Crystal record: HfSnZr2S2Te6 (Cm)

HfSnZr2S2Te6 was derived from HfZrSTe3 (Pm; itself made from HfTe2 by substitution) by replacing 50% of the Hf by Sn in an ordered pattern.

Our DFT code relaxed the cell in r2SCAN+D3(BJ), with our DFT code's soft PAW datasets, plane waves to 500 eV, Gaussian smearing of 0.1 eV. A copy was also relaxed with the hybrid HSE06+D3(BJ) (our DFT code) and rVV10 (our DFT code).

Computing times, on virtual CPUs of a shared AMD EPYC server
Method | k-points | One run
r2SCAN+D3(BJ) (our DFT code) | 5×5×5 | 2 min on 2 CPUs
rVV10 (our DFT code) | 5×5×5 | 2.5 min on 1 CPU
mBEEF (VASP) | 5×5×5 | not given
TPSS (VASP) | 5×5×5 | not given
HSE06+D3(BJ) (our DFT code) | 5×5×5 | 2 min on 8 CPUs
One run is the wall time to compute the 12-atom cell from scratch, at fixed geometry with those k-points, plus any analysis of its bands, orbitals and charges, which differs between methods.

The formation energy's elemental references include the S8 molecule. HSE06+D3(BJ) (our DFT code): In tests on layered crystals, this functional made a layer's own lattice about 1% too small, and put the layers about 3% too close. HSE06+D3(BJ) tends to make a metal's bands too wide and its moments too large, so a GGA is often nearer to measurement. The density of states is a broadened average over interpolated bands, and can be 20% or more from the value at the Fermi level itself.

The crystal is monoclinic, Cm (No. 8), with a = 13.349 Å, b = 7.852 Å, c = 9.489 Å, β = 133.4°. Its sites are S 2a (0.2318, 0, 0.173), 2a (0.7287, 0, 0.175); Zr 4b (0.2360, 0.244, 0.010); Te 2a (0.2802, 0, 0.822), 2a (0.8100, 0, 0.860), 4b (0.4460, 0.247, 0.662), 4b (0.0391, 0.238, 0.313); Sn 2a (0.5244, 0, 0.515); Hf 2a (0.9827, 0, 0.484).

Property | r2SCAN+D3(BJ) | HSE06+D3(BJ) | rVV10
Formation energy (eV/atom) | −0.958 | −0.939 | −0.791
Volume per atom (Å³) | 30.11 | 27.66 | 30.77
Bulk modulus (GPa) | n/a | n/a | 28
Density of states within 0.4 eV of E_F (states/eV per atom) | 0.24 | 0.17 | 0.35
Shear modulus (GPa) | n/a | n/a | 13

It has no band gap in r2SCAN+D3(BJ), and the states at the Fermi level are mainly Te p. It has none in HSE06+D3(BJ) either.

At 0 K, r2SCAN+D3(BJ) finds no imaginary vibration at the zone centre. Its r2SCAN+D3(BJ) energy of mixing from HfZrSTe3 and SnZrSTe3 in the Pm structure is +24 meV/atom.